KPbAs (P42/mmc)

KPbAs was derived from LiPbN (P42/mmc; itself made from LiSrN by substitution) by replacing N by As, then replacing Li by K.

Method
The DFT code relaxed the cell in PBEsol, with the DFT code's soft PAW datasets, plane waves to 420 eV, Gaussian smearing of 0.1 eV. A copy was also relaxed with the machine-learned potential SevenNet-0 and r2SCAN.

Computing times, on virtual CPUs of a shared Intel Xeon (Granite Rapids) server
Method | k-points | One run
PBEsol | 7×7×5 | 38 s on 1 CPU
r2SCAN | 7×7×5 | 1.9 min on 1 CPU
SevenNet-0 | n/a | under 1 s on 1 CPU
One run is the wall time to compute the 6-atom cell from scratch, at fixed geometry with those k-points, plus any analysis of its bands, orbitals and charges, which differs between methods.

The cell's proportions changed by 26% as it relaxed. A machine-learned potential finds that this structure, once disturbed, distorts and gains at least 296 meV per atom. The density of states is a broadened average over interpolated bands, and can be 20% or more from the value at the Fermi level itself.

Structure
data_KPbAs
_symmetry_space_group_name_H-M 'P42/mmc'
_symmetry_Int_Tables_number 131
_cell_length_a 5.687
_cell_length_b 5.687
_cell_length_c 6.404
_cell_angle_alpha 90
_cell_angle_beta 90
_cell_angle_gamma 90
loop_
_atom_site_label
_atom_site_fract_x
_atom_site_fract_y
_atom_site_fract_z
K1 0.5 0.5 0
As1 0 0.5 0
Pb1 0 0 0.25

Properties
Formation energy (eV/atom): PBEsol gives 0.139, SevenNet-0 gives 0.025
Volume per atom (Å³): PBEsol gives 34.52, SevenNet-0 gives 35.29, r2SCAN gives 35.64
Density of states at E_F (states/eV per atom): PBEsol gives 0.58, r2SCAN gives 0.53
Highest phonon at Γ (cm⁻¹): PBEsol gives 302, SevenNet-0 gives 272

It has no band gap in PBEsol, and the states at the Fermi level are mainly As p.

Stability
At 0 K, PBEsol finds it unstable, with imaginary vibration at the zone centre (down to 118i cm⁻¹). In PBEsol it is unstable against its elements.